Hexagonal LaYCu2O4 from first principles

This crystal was modelled from YCuO2 (P63/mmc) by making a 2 + 2 superlattice of Y and La (0001) planes.

The geometry is from HSE06 (VASP, 520 eV cutoff) under symmetry constraints. Values from r2SCAN (VASP) and the machine-learned potential SevenNet-l3i5 follow a separate relaxation.

Computing times, on virtual CPUs of a shared AMD EPYC server
Method | k-points | One run
HSE06 (VASP) | 4×4×1 | 18 min on 16 CPUs
r2SCAN (VASP) | 8×8×1 | 3.5 min on 12 CPUs
rMGGAC (VASP) | 8×8×1 | 51 min on 8 CPUs
DD-RSH-CAM (VASP) | 5×5×1 | 22 min on 16 CPUs
HSE06+BSE (VASP) | 8×8×1 | 24 min on 16 CPUs
SevenNet-l3i5 | n/a | 1.8 s on 1 CPU
One run is the wall time to compute the 16-atom cell from scratch, at fixed geometry with those k-points, plus any analysis of its bands, orbitals and charges, which differs between methods. One run of DD-RSH-CAM (VASP) leaves out the run for its permittivity. Semilocal runs correct the energies, forces and stresses of HSE06 (VASP) for a coarse k-mesh, and a single run's time leaves them out. The time of a method with +BSE in its name includes its semilocal bands and screening, but not the run whose gap it borrows.

The HSE06 k-mesh is coarse, which can put its gap about 0.05 eV off.

{"space_group": "P-6m2 (No. 187)", "abc_angstrom": [3.68, 3.68, 22.829], "angles": [90, 90, 120], "sites": [["O", "2i", 0.6667, 0.3333, 0.0797], ["O", "2i", 0.6667, 0.3333, 0.4203], ["O", "2h", 0.3333, 0.6667, 0.3363], ["O", "2h", 0.3333, 0.6667, 0.177], ["Cu", "1e", 0.6667, 0.3333, 0], ["Cu", "1f", 0.6667, 0.3333, 0.5], ["Cu", "2h", 0.3333, 0.6667, 0.2567], ["La", "2g", 0, 0, 0.1283], ["Y", "2g", 0, 0, 0.3783]]}

Band gap (eV): HSE06 gives 3.91, r2SCAN gives 2.88
Formation energy (eV/atom): HSE06 gives −2.502, r2SCAN gives −2.561, SevenNet-l3i5 gives −2.335
Volume per atom (Å³): HSE06 gives 16.74, r2SCAN gives 16.74, SevenNet-l3i5 gives 17.08
Bulk modulus (GPa): SevenNet-l3i5 gives 107
Harmonic-mean electron mass (m_e): r2SCAN gives 1.026
Shear modulus (GPa): SevenNet-l3i5 gives 27

In HSE06 the gap is indirect; the conduction edge is mainly Y d, O p and Cu p.

At 0 K, PBEsol in the program Quantum ESPRESSO finds no imaginary vibration at the zone centre.